Sr4HfZrTi2O12 (Pmm2)

Sr4HfZrTi2O12 was built from Sr2HfTiO6 (Amm2; itself made from BaTiO3 by substitution) by replacing 50% of the Hf by Zr in an ordered pattern.

Structure relaxed by PBEsol in a DFT program. Also run on that structure: the hybrid PBE0. Relaxed separately: the machine-learned potential MACE-MPA-0.

Computing times, on virtual CPUs of a shared Intel Xeon (Granite Rapids) server
Method | k-points | One run
PBEsol | 4×4×3 | 52 s on 1 CPU
r2SCAN | 4×4×3 | 2.7 min on 1 CPU
PBE0 | 2×2×2 | 9.3 min on 1 CPU
MACE-MPA-0 | n/a | under 1 s on 1 CPU
One run is the wall time to compute the 20-atom cell from scratch, at fixed geometry with those k-points, plus any analysis of its bands, orbitals and charges, which differs between methods.

A machine-learned potential finds that this structure, once disturbed, distorts and gains at least 20 meV per atom.

The crystal is orthorhombic (Pmm2). Its primitive cell in POSCAR format:
Sr4HfZrTi2O12
1.0
0 5.7134 0
0 0 -5.7752
-7.922 0 0
O Ti Sr Zr Hf
12 2 4 1 1
Direct
0.2453 0.2625 0
0.7448 0.7627 0
0.7547 0.2625 0
0.2552 0.7627 0
0 0.5248 0.2378
0.5 0.0236 0.239
0.2598 0.2696 0.5
0.7587 0.7709 0.5
0.7402 0.2696 0.5
0.2413 0.7709 0.5
0 0.5248 0.7622
0.5 0.0236 0.761
0 0.4716 0
0.5 0.9722 0
0 0.975 0.2382
0.5 0.4758 0.2381
0 0.975 0.7618
0.5 0.4758 0.7619
0 0.5032 0.5
0.5 0.0036 0.5

At 0 K, PBEsol finds it unstable, with imaginary vibration at the zone centre (down to 170i cm⁻¹).

Property | Method and value
Band gap (eV) | PBEsol gives 2.80, PBE0 gives 5.13
Formation energy (eV/atom) | PBEsol gives −3.290, MACE-MPA-0 gives −3.358
Volume per atom (Å³) | PBEsol gives 13.07, MACE-MPA-0 gives 13.62

In PBEsol the gap is nearly direct in this ordered cell; the valence edge is mainly O p; the conduction edge is mainly Ti d.